Relaxed structures: Cu3TaS4

In Cu3TaS4, one Cu atom in 12 was replaced by Co or Ni. All runs used one cell of 32 atoms, in which the atoms and the lattice relaxed.

Co substituting for Cu in Cu3TaS4 (P-43m), 1 in 12, spin-polarized, relaxed in PBEsol (GPAW):
{"group": "I-42m", "cell": {"a": 10.859, "c": 10.858}, "sites": [["Co", "2a", 0, 0, 0], ["Cu", "2b", 0, 0, 0.5], ["Cu", "4c", 0, 0.5, 0], ["Cu", "16j", 0.0004, 0.2496, 0.7519], ["S", "8i", 0.1194, 0.1194, 0.121], ["S", "8i", 0.1231, 0.1231, 0.6274], ["S", "16j", 0.1222, 0.3763, 0.3723], ["Ta", "4d", 0, 0.5, 0.25], ["Ta", "4e", 0, 0, 0.2504]]}

Ni substituting for Cu in Cu3TaS4 (P-43m), 1 in 12, spin-polarized, relaxed in PBEsol (GPAW):
{"group": "I-42m", "cell": {"a": 10.871, "c": 10.838}, "sites": [["Cu", "2b", 0, 0, 0.5], ["Cu", "4c", 0, 0.5, 0], ["Cu", "16j", 0.0007, 0.2496, 0.248], ["Ni", "2a", 0, 0, 0], ["S", "8i", 0.1203, 0.1203, 0.122], ["S", "8i", 0.1228, 0.1228, 0.6282], ["S", "16j", 0.1224, 0.3767, 0.3724], ["Ta", "4d", 0, 0.5, 0.25], ["Ta", "4e", 0, 0, 0.2491]]}
